Relaxed structures: Mo4GaS8

Films of Mo4GaS8 with (001) faces were cut to different thicknesses. Each has the bulk's composition, and bare surfaces. The in-plane lattice was held at the bulk's, and all atoms relaxed.

The (001) surface of Mo4GaS8 (F-43m), 4.9 Å film, spin-polarized, relaxed in PBE:
13
Lattice="6.9395 0 0 0 6.9395 0 0 0 15.6701" pbc="T T F"
S 3.47 1.693 6.408
S 3.47 5.246 6.408
S 0 1.953 6.544
S 0 4.987 6.544
Mo 1.977 3.47 6.965
Mo 4.962 3.47 6.965
Ga 0 0 7.835
Mo 3.47 1.977 8.706
Mo 3.47 4.962 8.706
S 1.953 0 9.126
S 4.987 0 9.126
S 1.693 3.47 9.263
S 5.246 3.47 9.263

The (001) surface of Mo4GaS8 (F-43m), 9.8 Å film, spin-polarized, relaxed in PBE:
26
Lattice="6.9395 0 0 0 6.9395 0 0 0 20.5771" pbc="T T F"
S 3.47 1.681 6.491
S 0 1.961 6.506
S 0 4.979 6.506
S 3.47 5.258 6.491
Mo 1.999 3.47 6.998
Mo 4.94 3.47 6.998
Ga 0 0 7.738
Mo 3.47 2.012 8.847
Mo 3.47 4.927 8.847
S 1.883 0 9.151
S 5.056 0 9.151
S 1.652 3.47 9.25
S 5.287 3.47 9.25
S 0 1.817 11.327
S 0 5.122 11.327
S 3.47 1.587 11.426
S 3.47 5.353 11.426
Mo 1.458 0 11.73
Mo 5.482 0 11.73
Ga 3.47 3.47 12.839
Mo 0 1.47 13.579
Mo 0 5.469 13.579
S 1.788 0 14.086
S 5.151 0 14.086
S 1.509 3.47 14.071
S 5.43 3.47 14.071

The (001) surface of Mo4GaS8 (F-43m), 14.7 Å film, spin-polarized, relaxed in PBE:
39
Lattice="6.9395 0 0 0 6.9395 0 0 0 25.4841" pbc="T T F"
S 3.47 1.683 6.488
S 0 1.962 6.504
S 0 4.978 6.504
S 3.47 5.257 6.488
Mo 1.999 3.47 7
Mo 4.94 3.47 7
Ga 0 0 7.736
Mo 3.47 2.01 8.845
Mo 3.47 4.93 8.845
S 1.875 0 9.153
S 5.065 0 9.153
S 1.653 3.47 9.254
S 5.287 3.47 9.254
S 3.47 1.574 11.411
S 0 1.847 11.434
S 0 5.093 11.434
S 3.47 5.365 11.411
Mo 1.42 0 11.744
Mo 5.519 0 11.744
Ga 3.47 3.47 12.742
Mo 0 1.42 13.74
Mo 0 5.519 13.74
S 1.847 0 14.05
S 5.093 0 14.05
S 1.574 3.47 14.073
S 5.365 3.47 14.073
S 3.47 1.653 16.23
S 3.47 5.287 16.23
S 0 1.875 16.331
S 0 5.065 16.331
Mo 2.01 3.47 16.639
Mo 4.93 3.47 16.639
Ga 0 0 17.748
Mo 3.47 1.999 18.484
Mo 3.47 4.94 18.484
S 1.962 0 18.98
S 4.978 0 18.98
S 1.683 3.47 18.996
S 5.257 3.47 18.996
